Monoclinic As3Sb3STe8 from first principles

As3Sb3STe8 was built from Bi3Sb3STe8 (Cm; itself made from Bi2Te3 by substitution) by replacing Bi by As.

How was it computed?
VASP relaxed the cell in r2SCAN+D3(BJ), with PBE PAW potentials (S, As, Sb, Te), a 450 eV cutoff, Gaussian smearing of 0.1 eV. That geometry also served for the hybrid HSE06+D3(BJ) (VASP).

Computing times, on virtual CPUs of a shared Intel Xeon server
Method | k-points | One run
r2SCAN+D3(BJ) (VASP) | 7×3×7 | not given
r2SCAN+D3(BJ) (GPAW) | 7×3×7 | 50 min on 8 CPUs
GLLB-SC (GPAW) | 7×3×7 | 10 min on 6 CPUs
B3PW91 (VASP) | 4×2×4 | not given
HSE06+D3(BJ) (VASP) | 4×2×4 | not given
G0W0@r2SCAN (VASP) | 3×2×3 | not given
One run is the wall time to compute the 15-atom cell from scratch, at fixed geometry with those k-points, plus any analysis of its bands, orbitals and charges, which differs between methods.

Spin-orbit coupling is left out of the properties listed below, though the crystal holds Sb and Te. The formation energy's elemental references include the S8 molecule.

What does the calculation predict?
Property | Method and value
Band gap (eV) | r2SCAN+D3(BJ) gives 0.29, HSE06+D3(BJ) gives 0.48
Formation energy (eV/atom) | r2SCAN+D3(BJ) gives −0.060
Volume per atom (Å³) | r2SCAN+D3(BJ) gives 29.63

The r2SCAN+D3(BJ) gap is so narrow that the bands may be crossed or inverted. BEEF-vdW in the program VASP disagrees on the volume per atom, giving 32.06 Å³.

What is known of its stability?
At 0 K, the machine-learned potential MACE-MPA-0+D3(BJ) finds no imaginary vibration in a supercell of 60 atoms.

Where are the atoms?
The crystal is monoclinic (Cm). Its primitive cell in POSCAR format:
As3Sb3STe8
1.0
0.7799 -4.057 0
-2.3122 -0.4445 -9.9777
10.1954 4.0635 -0.0153
S Sb Te As
1 3 8 3
Direct
0.2433 0.3252 0.4866
0.7949 0.198 0.5899
0.8673 0.8078 0.7347
0.5349 0.8147 0.0698
0.7339 0.648 0.4678
0.0002 0.0111 0.0005
0.9364 0.3585 0.8728
0.0788 0.6447 0.1576
0.3334 0.0161 0.6668
0.4 0.6294 0.8001
0.6674 0.9977 0.3348
0.597 0.3445 0.194
0.1397 0.195 0.2793
0.2009 0.8085 0.4018
0.4718 0.2008 0.9436